Relaxed structures: Pb2TiRuO6

Biaxial strain was applied to Pb2TiRuO6 in the (001) plane. Positive strain is tensile. The atoms and the rest of the lattice relaxed, so that the only stress is the imposed one.

Pb2TiRuO6 (Pmm2), -1.6% biaxial strain in the (001) plane, spin-polarized, relaxed in PBE:
{"group": "Pmm2", "cell": {"a": 3.892, "b": 7.892, "c": 4.068}, "sites": [["O", "1a", 0, 0, 0.4998], ["O", "1b", 0, 0.5, 0.4762], ["O", "1c", 0.5, 0, 0.9835], ["O", "1d", 0.5, 0.5, 0.9679], ["O", "2h", 0.5, 0.2455, 0.4804], ["Pb", "2g", 0, 0.2458, 0.9164], ["Ru", "1d", 0.5, 0.5, 0.4634], ["Ti", "1c", 0.5, 0, 0.4353]]}

Pb2TiRuO6 (Pmm2), -0.8% biaxial strain in the (001) plane, spin-polarized, relaxed in PBE:
{"group": "Pmm2", "cell": {"a": 3.923, "b": 7.956, "c": 4.026}, "sites": [["O", "1a", 0, 0, 0.4976], ["O", "1b", 0, 0.5, 0.4825], ["O", "1c", 0.5, 0, 0.9815], ["O", "1d", 0.5, 0.5, 0.9693], ["O", "2h", 0.5, 0.2457, 0.4813], ["Pb", "2g", 0, 0.2458, 0.9127], ["Ru", "1d", 0.5, 0.5, 0.4641], ["Ti", "1c", 0.5, 0, 0.4366]]}

Pb2TiRuO6 (Pmm2), +0.8% biaxial strain in the (001) plane, spin-polarized, relaxed in PBE:
{"group": "Pmm2", "cell": {"a": 3.987, "b": 8.084, "c": 3.957}, "sites": [["O", "1a", 0, 0, 0.4954], ["O", "1b", 0, 0.5, 0.4899], ["O", "1c", 0.5, 0, 0.9793], ["O", "1d", 0.5, 0.5, 0.9715], ["O", "2h", 0.5, 0.2457, 0.4843], ["Pb", "2g", 0, 0.2455, 0.9046], ["Ru", "1d", 0.5, 0.5, 0.4662], ["Ti", "1c", 0.5, 0, 0.4395]]}

Pb2TiRuO6 (Pmm2), +1.6% biaxial strain in the (001) plane, spin-polarized, relaxed in PBE:
{"group": "Pmm2", "cell": {"a": 4.018, "b": 8.149, "c": 3.926}, "sites": [["O", "1a", 0, 0, 0.4945], ["O", "1b", 0, 0.5, 0.4951], ["O", "1c", 0.5, 0, 0.9784], ["O", "1d", 0.5, 0.5, 0.9726], ["O", "2h", 0.5, 0.2457, 0.4857], ["Pb", "2g", 0, 0.2454, 0.8999], ["Ru", "1d", 0.5, 0.5, 0.4672], ["Ti", "1c", 0.5, 0, 0.4406]]}

Pb2TiRuO6 (Pmm2), +1.6% biaxial strain in the (001) plane, other dimensions held, spin-polarized, relaxed in PBE:
{"group": "Pmm2", "cell": {"a": 4.018, "b": 8.149, "c": 3.992}, "sites": [["O", "1a", 0, 0, 0.4992], ["O", "1b", 0, 0.5, 0.4953], ["O", "1c", 0.5, 0, 0.9846], ["O", "1d", 0.5, 0.5, 0.9744], ["O", "2h", 0.5, 0.2458, 0.4886], ["Pb", "2g", 0, 0.2462, 0.8932], ["Ru", "1d", 0.5, 0.5, 0.4667], ["Ti", "1c", 0.5, 0, 0.4358]]}
